Crystal record: WRu2In (Fm-3m)

This crystal was built from WRu2Al (Fm-3m; itself made from NbRu2Al by substitution) by replacing Al by In.

Method
PBEsol: plane-wave DFT (our DFT code), gave the structure
r2SCAN+SOC: meta-GGA DFT (our DFT code), relaxed for itself
PET-MAD-S 1.6: machine-learned potential, relaxed for itself
PBE: plane-wave DFT (Quantum ESPRESSO), relaxed for itself

Computing times, on virtual CPUs of a shared Intel Xeon (Granite Rapids) server
Method | k-points | One run
PBEsol (our DFT code) | 11×11×11 | 22 s on 1 CPU
PBE (Quantum ESPRESSO) | 11×11×11 | not given
r2SCAN+SOC (our DFT code) | 11×11×11 | 3.1 min on 1 CPU
PET-MAD-S 1.6 | n/a | under 1 s on 1 CPU
One run is the wall time to compute the 4-atom cell from scratch, at fixed geometry with those k-points, plus any analysis of its bands, orbitals and charges, which differs between methods.

A machine-learned potential finds that this structure, once disturbed, distorts and gains at least 13 meV per atom. The density of states is a broadened average over interpolated bands, and can be 20% or more from the value at the Fermi level itself. The Fermi velocity is from interpolated bands, which at times puts it 10 to 20% too low.

Structure
{"space_group": "Fm-3m (No. 225)", "abc_angstrom": [6.254, 6.254, 6.254], "angles": [90, 90, 90], "sites": [["In", "4a", 0, 0, 0], ["Ru", "8c", 0.25, 0.25, 0.25], ["W", "4b", 0, 0, 0.5]]}

Properties
Property | PBEsol | r2SCAN+SOC | PET-MAD-S 1.6 | PBE
Formation energy (eV/atom) | 0.150 | 0.097 | 0.077 | 0.159
Volume per atom (Å³) | 15.29 | 15.50 | 15.54 | 15.79
Density of states at E_F (states/eV per atom) | 1.19 | 1.18 | n/a | 1.24
Highest phonon at Γ (cm⁻¹) | 209 | n/a | 203 | n/a
Mean Fermi velocity (10⁵ m/s) | 2.1 | 1.8 | n/a | 2.0

It has no band gap in PBEsol, and the states at the Fermi level are mainly Ru d and W d.

Stability
At 0 K, PBEsol finds it unstable against strain. In PBEsol it is unstable against its elements.